Relaxed structures: BaScP

Films of BaScP were cut with (100) or (101) faces. Each has the bulk's composition, and bare surfaces. Indices refer to the conventional cell of the ordered crystal (P4/nmm). The in-plane lattice was held at the bulk's, and all atoms relaxed.

BaScP (P4/nmm), relaxed in PBEsol:
{"group": "P4/nmm", "origin": 2, "cell": {"a": 4.218, "c": 10.251}, "sites": [["Ba", "2c", 0.25, 0.25, 0.6945], ["P", "2c", 0.25, 0.25, 0.1583], ["Sc", "2a", 0.25, 0.75, 0]]}

The (100) surface of BaScP (P4/nmm), 10.5 Å film, relaxed in r2SCAN:
15
Lattice="4.2657 0 0 0 10.6499 0 0 0 21.4382" pbc="T T F"
Sc 0 10.526 6.292
P 2.133 9.14 6.574
Ba 2.133 3.223 6.657
P 0 1.576 8.505
Ba 0 7.466 8.516
Sc 2.133 0.019 8.642
Sc 0 0.011 10.719
Ba 2.133 3.209 10.719
P 2.133 8.998 10.719
Sc 2.133 0.019 12.796
P 0 1.576 12.933
Ba 0 7.466 12.923
Ba 2.133 3.223 14.782
P 2.133 9.14 14.865
Sc 0 10.526 15.146

The (100) surface of BaScP (P4/nmm), 10.5 Å film, relaxed in PBEsol:
15
Lattice="4.2178 0 0 0 10.2488 0 0 0 21.4382" pbc="T T F"
Sc 0 10.146 6.36
P 2.109 8.746 6.607
Ba 2.109 3.15 6.721
P 0 1.575 8.538
Ba 0 7.133 8.532
Sc 2.109 0.018 8.665
Ba 2.109 3.123 10.719
P 2.109 8.597 10.719
Sc 0 10.241 10.719
Sc 2.109 0.018 12.773
P 0 1.575 12.9
Ba 0 7.133 12.906
Ba 2.109 3.15 14.717
P 2.109 8.746 14.832
Sc 0 10.146 15.078

The (101) surface of BaScP (P4/nmm), 7.8 Å film, relaxed in r2SCAN:
12
Lattice="11.4719 0 0 0 4.2657 0 0 0 20.368" pbc="T T F"
Ba 1.966 0 6.892
Sc 9.722 0 7.235
P 11.133 2.133 7.626
P 7.526 0 8.569
Sc 8.983 2.133 9.226
Ba 5.305 2.133 9.611
Ba 0.34 0 10.757
Sc 8.135 0 11.142
P 9.592 2.133 11.799
P 5.984 0 12.743
Sc 7.395 2.133 13.133
Ba 3.68 2.133 13.476

The (101) surface of BaScP (P4/nmm), 7.8 Å film, relaxed in PBEsol:
12
Lattice="11.0827 0 0 0 4.2178 0 0 0 20.368" pbc="T T F"
Ba 2.028 0 6.977
Sc 9.453 0 7.241
P 10.868 2.109 7.712
P 7.263 0 8.581
Sc 8.692 2.109 9.221
Ba 5.085 2.109 9.699
Ba 0.369 0 10.669
Sc 7.845 0 11.147
P 9.274 2.109 11.787
P 5.669 0 12.656
Sc 7.084 2.109 13.127
Ba 3.426 2.109 13.391
